Relaxed structures: VCrPt2

In VCrPt2, every Cr atom was replaced by Nb or Ta. Each began in the structure of VCrPt2, and the atoms and the lattice relaxed within its symmetry.

VCrPt2 (P4/mmm), spin-polarized, relaxed in PBEsol (Quantum ESPRESSO) (doubtful: the run may have ended in a false, metastable or unconverged electronic or spin state):
{"group": "P4/mmm", "cell": {"a": 2.642, "c": 23.071}, "sites": [["Cr", "1a", 0, 0, 0], ["Cr", "2g", 0, 0, 0.165], ["Pt", "2h", 0.5, 0.5, 0.0822], ["Pt", "2h", 0.5, 0.5, 0.2462], ["Pt", "2h", 0.5, 0.5, 0.4155], ["V", "1b", 0, 0, 0.5], ["V", "2g", 0, 0, 0.3318]]}

VCrPt2 (P4/mmm), spin-polarized, relaxed in r2SCAN (GPAW) (doubtful):
{"group": "P4/mmm", "cell": {"a": 2.755, "c": 22.849}, "sites": [["Cr", "1a", 0, 0, 0], ["Cr", "2g", 0, 0, 0.1645], ["Pt", "2h", 0.5, 0.5, 0.0813], ["Pt", "2h", 0.5, 0.5, 0.2506], ["Pt", "2h", 0.5, 0.5, 0.4161], ["V", "1b", 0, 0, 0.5], ["V", "2g", 0, 0, 0.332]]}

TaVPt2 (P4/mmm), relaxed in r2SCAN (GPAW):
{"group": "P4/mmm", "cell": {"a": 2.754, "c": 24.057}, "sites": [["Pt", "2h", 0.5, 0.5, 0.0869], ["Pt", "2h", 0.5, 0.5, 0.2607], ["Pt", "2h", 0.5, 0.5, 0.4202], ["Ta", "1a", 0, 0, 0], ["Ta", "2g", 0, 0, 0.1736], ["V", "1b", 0, 0, 0.5], ["V", "2g", 0, 0, 0.3403]]}

TaVPt2 (P4/mmm), held on the lattice of VCrPt2, relaxed in PBEsol (Quantum ESPRESSO):
{"group": "P4/mmm", "cell": {"a": 2.642, "c": 23.077}, "sites": [["Pt", "2h", 0.5, 0.5, 0.0874], ["Pt", "2h", 0.5, 0.5, 0.2626], ["Pt", "2h", 0.5, 0.5, 0.4208], ["Ta", "1a", 0, 0, 0], ["Ta", "2g", 0, 0, 0.1747], ["V", "1b", 0, 0, 0.5], ["V", "2g", 0, 0, 0.3413]]}
